Computed properties of NbMoCu6 (P-6m2)

The starting structure is that of TaMoCo6 (P-6m2), with Co replaced by Cu and Ta replaced by Nb.

r2SCAN: meta-GGA DFT (VASP), gave the structure
PET-MAD-S 1.6: machine-learned potential, relaxed for itself

Computing times, on virtual CPUs of a shared Intel Xeon server
Method | k-points | One run
r2SCAN (VASP) | 8×8×8 | 2.7 min on 4 CPUs
PET-MAD-S 1.6 | n/a | under 1 s on 1 CPU
One run is the wall time to compute the 8-atom cell from scratch, at fixed geometry with those k-points, plus any analysis of its bands, orbitals and charges, which differs between methods.

A machine-learned potential finds that this structure, once disturbed, distorts and gains at least 45 meV per atom. The density of states is a broadened average over interpolated bands, and can be 20% or more from the value at the Fermi level itself. The k-mesh alone can make changes of about 3% in the density of states, so its trend here is hardly resolved.

data_NbMoCu6
_symmetry_space_group_name_H-M 'P-6m2'
_symmetry_Int_Tables_number 187
_cell_length_a 5.378
_cell_length_b 5.378
_cell_length_c 4.143
_cell_angle_alpha 90
_cell_angle_beta 90
_cell_angle_gamma 120
loop_
_atom_site_label
_atom_site_fract_x
_atom_site_fract_y
_atom_site_fract_z
Cu1 0.175 0.35 0
Cu2 0.0051 0.5026 0.5
Nb1 0 0 0.5
Mo1 0.6667 0.3333 0

At 0 K, PET-MAD-S 1.6 finds it unstable against strain. In r2SCAN it is unstable against its elements.

Property | r2SCAN | PET-MAD-S 1.6
Formation energy (eV/atom) | 0.268 | 0.252
Volume per atom (Å³) | 12.97 | 12.94
Density of states at E_F (states/eV per atom) | 0.84 | n/a

It has no band gap in r2SCAN, and the states at the Fermi level are mainly Cu d, Mo d and Nb d.